Relaxed structures: La6In2C

Hydrostatic pressure was applied to La6In2C. The atoms and the lattice relaxed at each pressure.

La6In2C (Fm-3m), relaxed in r2SCAN (VASP):
{"group": "Fm-3m", "cell": {"a": 10.345}, "sites": [["C", "4a", 0, 0, 0], ["In", "8c", 0.25, 0.25, 0.25], ["La", "24e", 0, 0, 0.2449]]}

La6In2C (Fm-3m), relaxed in PBEsol (VASP):
{"group": "Fm-3m", "cell": {"a": 10.105}, "sites": [["C", "4a", 0, 0, 0], ["In", "8c", 0.25, 0.25, 0.25], ["La", "24e", 0, 0, 0.2466]]}

La6In2C (Fm-3m), at 1.5 GPa, relaxed in r2SCAN (VASP):
{"group": "Fm-3m", "cell": {"a": 10.219}, "sites": [["C", "4a", 0, 0, 0], ["In", "8c", 0.25, 0.25, 0.25], ["La", "24e", 0, 0, 0.2465]]}

La6In2C (Fm-3m), at 1.5 GPa, relaxed in PBEsol (VASP):
{"group": "Fm-3m", "cell": {"a": 9.987}, "sites": [["C", "4a", 0, 0, 0], ["In", "8c", 0.25, 0.25, 0.25], ["La", "24e", 0, 0, 0.2482]]}

La6In2C (Fm-3m), at 3 GPa, relaxed in r2SCAN (VASP):
{"group": "Fm-3m", "cell": {"a": 10.101}, "sites": [["C", "4a", 0, 0, 0], ["In", "8c", 0.25, 0.25, 0.25], ["La", "24e", 0, 0, 0.2479]]}

La6In2C (Fm-3m), at 3 GPa, relaxed in PBEsol (VASP):
{"group": "Fm-3m", "cell": {"a": 9.884}, "sites": [["C", "4a", 0, 0, 0], ["In", "8c", 0.25, 0.25, 0.25], ["La", "24e", 0, 0, 0.2497]]}

La6In2C (Fm-3m), at 6 GPa, relaxed in r2SCAN (VASP):
{"group": "Fm-3m", "cell": {"a": 9.905}, "sites": [["C", "4a", 0, 0, 0], ["In", "8c", 0.25, 0.25, 0.25], ["La", "24e", 0, 0, 0.2504]]}

La6In2C (Fm-3m), at 6 GPa, relaxed in PBEsol (VASP):
{"group": "Fm-3m", "cell": {"a": 9.713}, "sites": [["C", "4a", 0, 0, 0], ["In", "8c", 0.25, 0.25, 0.25], ["La", "24e", 0, 0, 0.2521]]}
